Relaxed structures: AlAsO4

In AlAsO4, every Al atom was replaced by Ga or In. Each began in the structure of AlAsO4, and the atoms and the lattice relaxed within its symmetry.

GaAsO4 (Cmmm), relaxed in LDA (CP2K):
{"group": "Cmmm", "cell": {"a": 6.094, "b": 6.472, "c": 2.894}, "sites": [["As", "2c", 0, 0.5, 0.5], ["Ga", "2a", 0, 0, 0], ["O", "4h", 0.2039, 0, 0.5], ["O", "4i", 0, 0.3144, 0]]}

InAsO4 (Cmmm), relaxed in PBEsol (our DFT code):
{"group": "Cmmm", "cell": {"a": 6.434, "b": 6.826, "c": 3.028}, "sites": [["As", "2c", 0, 0.5, 0.5], ["In", "2a", 0, 0, 0], ["O", "4h", 0.2227, 0, 0.5], ["O", "4i", 0, 0.3241, 0]]}

InAsO4 (Cmmm), relaxed in LDA (CP2K):
{"group": "Cmmm", "cell": {"a": 6.407, "b": 6.768, "c": 3.034}, "sites": [["As", "2c", 0, 0.5, 0.5], ["In", "2a", 0, 0, 0], ["O", "4h", 0.2218, 0, 0.5], ["O", "4i", 0, 0.3231, 0]]}

GaAsO4 (Cmmm), held on the lattice of AlAsO4, relaxed in LDA (CP2K):
{"group": "Cmmm", "cell": {"a": 5.967, "b": 6.303, "c": 2.83}, "sites": [["As", "2c", 0, 0.5, 0.5], ["Ga", "2a", 0, 0, 0], ["O", "4h", 0.2051, 0, 0.5], ["O", "4i", 0, 0.3119, 0]]}
